Relaxed structures: NbH

Biaxial strain was applied to NbH in the (001) plane. Positive strain is tensile. The atoms and the rest of the lattice relaxed, so that the only stress is the imposed one.

NbH (I4/mmm), -1.5% biaxial strain in the (001) plane, relaxed in r2SCAN (VASP):
{"group": "I4/mmm", "cell": {"a": 3.159, "c": 3.975}, "sites": [["H", "2b", 0, 0, 0.5], ["Nb", "2a", 0, 0, 0]]}

NbH (I4/mmm), -1.5% biaxial strain in the (001) plane, relaxed in PBEsol (VASP):
{"group": "I4/mmm", "cell": {"a": 3.128, "c": 3.986}, "sites": [["H", "2b", 0, 0, 0.5], ["Nb", "2a", 0, 0, 0]]}

NbH (I4/mmm), -0.75% biaxial strain in the (001) plane, relaxed in r2SCAN (VASP):
{"group": "I4/mmm", "cell": {"a": 3.184, "c": 3.942}, "sites": [["H", "2b", 0, 0, 0.5], ["Nb", "2a", 0, 0, 0]]}

NbH (I4/mmm), -0.75% biaxial strain in the (001) plane, relaxed in PBEsol (VASP):
{"group": "I4/mmm", "cell": {"a": 3.152, "c": 3.94}, "sites": [["H", "2b", 0, 0, 0.5], ["Nb", "2a", 0, 0, 0]]}

NbH (I4/mmm), +0.75% biaxial strain in the (001) plane, relaxed in r2SCAN (VASP):
{"group": "I4/mmm", "cell": {"a": 3.232, "c": 3.886}, "sites": [["H", "2b", 0, 0, 0.5], ["Nb", "2a", 0, 0, 0]]}

NbH (I4/mmm), +0.75% biaxial strain in the (001) plane, relaxed in PBEsol (VASP):
{"group": "I4/mmm", "cell": {"a": 3.199, "c": 3.869}, "sites": [["H", "2b", 0, 0, 0.5], ["Nb", "2a", 0, 0, 0]]}

NbH (I4/mmm), +1.5% biaxial strain in the (001) plane, relaxed in r2SCAN (VASP):
{"group": "I4/mmm", "cell": {"a": 3.256, "c": 3.867}, "sites": [["H", "2b", 0, 0, 0.5], ["Nb", "2a", 0, 0, 0]]}

NbH (I4/mmm), +1.5% biaxial strain in the (001) plane, relaxed in PBEsol (VASP):
{"group": "I4/mmm", "cell": {"a": 3.223, "c": 3.842}, "sites": [["H", "2b", 0, 0, 0.5], ["Nb", "2a", 0, 0, 0]]}

NbH (I4/mmm), +1.5% biaxial strain in the (001) plane, other dimensions held, relaxed in r2SCAN (VASP):
{"group": "I4/mmm", "cell": {"a": 3.256, "c": 3.912}, "sites": [["H", "2b", 0, 0, 0.5], ["Nb", "2a", 0, 0, 0]]}

NbH (I4/mmm), +1.5% biaxial strain in the (001) plane, other dimensions held, relaxed in PBEsol (VASP):
{"group": "I4/mmm", "cell": {"a": 3.223, "c": 3.901}, "sites": [["H", "2b", 0, 0, 0.5], ["Nb", "2a", 0, 0, 0]]}
